Crystal record: Mg2Pd2Al (Immm)

This crystal was built from Mg2Pd2Ga (Immm) by replacing Ga by Al.

We optimised the atoms and lattice with plane-wave r2SCAN, keeping the symmetry. For comparison we relaxed it with the hybrid HSE06, PBEsol and the machine-learned potential PET-OMat-S.

Computing times, on virtual CPUs of a shared AMD EPYC server
Method | k-points | One run
r2SCAN | 11×11×11 | 58 s on 1 CPU
PBEsol | 11×11×11 | 38 s on 1 CPU
r2SCAN (second run) | 11×11×11 | 37 s on 1 CPU
HSE06 | 9×9×9 | 40 s on 6 CPUs
PET-OMat-S | n/a | under 1 s on 1 CPU
One run is the wall time to compute the 5-atom cell from scratch, at fixed geometry with those k-points, plus any analysis of its bands, orbitals and charges, which differs between methods.

HSE06 tends to make a metal's bands too wide and its moments too large, so a GGA is often nearer to measurement. The density of states is a broadened average over interpolated bands, and can be 20% or more from the value at the Fermi level itself.

Property | r2SCAN | HSE06 | PBEsol | PET-OMat-S
Formation energy (eV/atom) | −0.652 | −0.769 | −0.639 | −0.645
Volume per atom (Å³) | 17.33 | 17.47 | 17.18 | 17.73
Bulk modulus (GPa) | n/a | 87 | 93 | 82
Density of states at E_F (states/eV per atom) | 0.36 | 0.33 | 0.37 | n/a
Shear modulus (GPa) | n/a | 30 | 35 | 26
Debye temperature from elasticity (K) | n/a | 302 | 326 | 281
Highest phonon at Γ (cm⁻¹) | 371 | 372 | 375 | 356

It has no band gap in r2SCAN. It has none in HSE06 either.

At 0 K, r2SCAN finds no imaginary vibration at the zone centre.

The crystal is orthorhombic (Immm). Its primitive cell in POSCAR format:
Mg2Pd2Al
1.0
-2.0089 2.7709 3.8911
2.0089 -2.7709 3.8911
2.0089 2.7709 -3.8911
Mg Al Pd
2 1 2
Direct
0.3056 0.3056 0
0.6944 0.6944 0
0 0.5 0.5
0.257 0 0.257
0.743 0 0.743